Relaxed structures: ZrTi7Si8

In ZrTi7Si8, every Ti atom was replaced by Co, Mo or Ta. Each began in the structure of ZrTi7Si8, and the atoms and the lattice relaxed within its symmetry.

ZrMo7Si8 (Pmmm), held on the lattice of ZrTi7Si8, relaxed in PBEsol (GPAW):
{"group": "Pmmm", "cell": {"a": 4.162, "b": 7.328, "c": 7.636}, "sites": [["Mo", "1c", 0, 0, 0.5], ["Mo", "1e", 0, 0.5, 0], ["Mo", "1g", 0, 0.5, 0.5], ["Mo", "2o", 0.5, 0.2342, 0], ["Mo", "2p", 0.5, 0.2831, 0.5], ["Si", "2s", 0.5, 0, 0.2803], ["Si", "2t", 0.5, 0.5, 0.2316], ["Si", "4u", 0, 0.2585, 0.2556], ["Zr", "1a", 0, 0, 0]]}
